Relaxed structures: Cu2O

Hydrostatic pressure was applied to Cu2O. The atoms and the lattice relaxed at each pressure.

Cu2O (Pn-3m), relaxed in vdW-DF3-opt1 (Quantum ESPRESSO):
{"group": "Pn-3m", "origin": 2, "cell": {"a": 4.236}, "sites": [["Cu", "4c", 0, 0, 0.5], ["O", "2a", 0.25, 0.25, 0.25]]}

Cu2O (Pn-3m), relaxed in rSCAN (VASP):
{"group": "Pn-3m", "origin": 2, "cell": {"a": 4.254}, "sites": [["Cu", "4c", 0, 0, 0.5], ["O", "2a", 0.25, 0.25, 0.25]]}

Cu2O (Pn-3m), relaxed in HISS (our DFT code):
{"group": "Pn-3m", "origin": 2, "cell": {"a": 4.272}, "sites": [["Cu", "4c", 0, 0, 0.5], ["O", "2a", 0.25, 0.25, 0.25]]}

Cu2O (Pn-3m), relaxed in vdW-DF-cx (SIESTA):
{"group": "Pn-3m", "origin": 2, "cell": {"a": 4.258}, "sites": [["Cu", "4c", 0, 0, 0.5], ["O", "2a", 0.25, 0.25, 0.25]]}

Cu2O (Pn-3m), at 2 GPa, relaxed in r2SCAN (our DFT code):
{"group": "Pn-3m", "origin": 2, "cell": {"a": 4.225}, "sites": [["Cu", "4c", 0, 0, 0.5], ["O", "2a", 0.25, 0.25, 0.25]]}

Cu2O (Pn-3m), at 2 GPa, relaxed in PBEsol (our DFT code):
{"group": "Pn-3m", "origin": 2, "cell": {"a": 4.202}, "sites": [["Cu", "4c", 0, 0, 0.5], ["O", "2a", 0.25, 0.25, 0.25]]}

Cu2O (Pn-3m), at 2 GPa, relaxed in LDA (Quantum ESPRESSO):
{"group": "Pn-3m", "origin": 2, "cell": {"a": 4.152}, "sites": [["Cu", "4c", 0, 0, 0.5], ["O", "2a", 0.25, 0.25, 0.25]]}

Cu2O (Pn-3m), at 2 GPa, relaxed in vdW-DF3-opt1 (Quantum ESPRESSO):
{"group": "Pn-3m", "origin": 2, "cell": {"a": 4.215}, "sites": [["Cu", "4c", 0, 0, 0.5], ["O", "2a", 0.25, 0.25, 0.25]]}

Cu2O (Pn-3m), at 2 GPa, relaxed in rSCAN (VASP):
{"group": "Pn-3m", "origin": 2, "cell": {"a": 4.232}, "sites": [["Cu", "4c", 0, 0, 0.5], ["O", "2a", 0.25, 0.25, 0.25]]}

Cu2O (Pn-3m), at 2 GPa, relaxed in HISS (our DFT code):
{"group": "Pn-3m", "origin": 2, "cell": {"a": 4.249}, "sites": [["Cu", "4c", 0, 0, 0.5], ["O", "2a", 0.25, 0.25, 0.25]]}

Cu2O (Pn-3m), at 2 GPa, relaxed in HSE06 (our DFT code):
{"group": "Pn-3m", "origin": 2, "cell": {"a": 4.257}, "sites": [["Cu", "4c", 0, 0, 0.5], ["O", "2a", 0.25, 0.25, 0.25]]}

Cu2O (Pn-3m), at 2 GPa, relaxed in vdW-DF-cx (SIESTA):
{"group": "Pn-3m", "origin": 2, "cell": {"a": 4.235}, "sites": [["Cu", "4c", 0, 0, 0.5], ["O", "2a", 0.25, 0.25, 0.25]]}

Cu2O (Pn-3m), at 4 GPa, relaxed in r2SCAN (our DFT code):
{"group": "Pn-3m", "origin": 2, "cell": {"a": 4.205}, "sites": [["Cu", "4c", 0, 0, 0.5], ["O", "2a", 0.25, 0.25, 0.25]]}

Cu2O (Pn-3m), at 4 GPa, relaxed in PBEsol (our DFT code):
{"group": "Pn-3m", "origin": 2, "cell": {"a": 4.183}, "sites": [["Cu", "4c", 0, 0, 0.5], ["O", "2a", 0.25, 0.25, 0.25]]}

Cu2O (Pn-3m), at 4 GPa, relaxed in LDA (Quantum ESPRESSO):
{"group": "Pn-3m", "origin": 2, "cell": {"a": 4.135}, "sites": [["Cu", "4c", 0, 0, 0.5], ["O", "2a", 0.25, 0.25, 0.25]]}

Cu2O (Pn-3m), at 4 GPa, relaxed in vdW-DF3-opt1 (Quantum ESPRESSO):
{"group": "Pn-3m", "origin": 2, "cell": {"a": 4.196}, "sites": [["Cu", "4c", 0, 0, 0.5], ["O", "2a", 0.25, 0.25, 0.25]]}

Cu2O (Pn-3m), at 4 GPa, relaxed in rSCAN (VASP):
{"group": "Pn-3m", "origin": 2, "cell": {"a": 4.214}, "sites": [["Cu", "4c", 0, 0, 0.5], ["O", "2a", 0.25, 0.25, 0.25]]}

Cu2O (Pn-3m), at 4 GPa, relaxed in HISS (our DFT code):
{"group": "Pn-3m", "origin": 2, "cell": {"a": 4.228}, "sites": [["Cu", "4c", 0, 0, 0.5], ["O", "2a", 0.25, 0.25, 0.25]]}

Cu2O (Pn-3m), at 4 GPa, relaxed in HSE06 (our DFT code):
{"group": "Pn-3m", "origin": 2, "cell": {"a": 4.235}, "sites": [["Cu", "4c", 0, 0, 0.5], ["O", "2a", 0.25, 0.25, 0.25]]}

Cu2O (Pn-3m), at 4 GPa, relaxed in vdW-DF-cx (SIESTA):
{"group": "Pn-3m", "origin": 2, "cell": {"a": 4.216}, "sites": [["Cu", "4c", 0, 0, 0.5], ["O", "2a", 0.25, 0.25, 0.25]]}

Cu2O (Pn-3m), at 8 GPa, relaxed in r2SCAN (our DFT code):
{"group": "Pn-3m", "origin": 2, "cell": {"a": 4.168}, "sites": [["Cu", "4c", 0, 0, 0.5], ["O", "2a", 0.25, 0.25, 0.25]]}

Cu2O (Pn-3m), at 8 GPa, relaxed in PBEsol (our DFT code):
{"group": "Pn-3m", "origin": 2, "cell": {"a": 4.148}, "sites": [["Cu", "4c", 0, 0, 0.5], ["O", "2a", 0.25, 0.25, 0.25]]}

Cu2O (Pn-3m), at 8 GPa, relaxed in LDA (Quantum ESPRESSO):
{"group": "Pn-3m", "origin": 2, "cell": {"a": 4.105}, "sites": [["Cu", "4c", 0, 0, 0.5], ["O", "2a", 0.25, 0.25, 0.25]]}

Cu2O (Pn-3m), at 8 GPa, relaxed in vdW-DF3-opt1 (Quantum ESPRESSO):
{"group": "Pn-3m", "origin": 2, "cell": {"a": 4.161}, "sites": [["Cu", "4c", 0, 0, 0.5], ["O", "2a", 0.25, 0.25, 0.25]]}

Cu2O (Pn-3m), at 8 GPa, relaxed in rSCAN (VASP):
{"group": "Pn-3m", "origin": 2, "cell": {"a": 4.174}, "sites": [["Cu", "4c", 0, 0, 0.5], ["O", "2a", 0.25, 0.25, 0.25]]}

Cu2O (Pn-3m), at 8 GPa, relaxed in HISS (our DFT code):
{"group": "Pn-3m", "origin": 2, "cell": {"a": 4.19}, "sites": [["Cu", "4c", 0, 0, 0.5], ["O", "2a", 0.25, 0.25, 0.25]]}

Cu2O (Pn-3m), at 8 GPa, relaxed in HSE06 (our DFT code):
{"group": "Pn-3m", "origin": 2, "cell": {"a": 4.195}, "sites": [["Cu", "4c", 0, 0, 0.5], ["O", "2a", 0.25, 0.25, 0.25]]}

Cu2O (Pn-3m), at 8 GPa, relaxed in vdW-DF-cx (SIESTA):
{"group": "Pn-3m", "origin": 2, "cell": {"a": 4.174}, "sites": [["Cu", "4c", 0, 0, 0.5], ["O", "2a", 0.25, 0.25, 0.25]]}
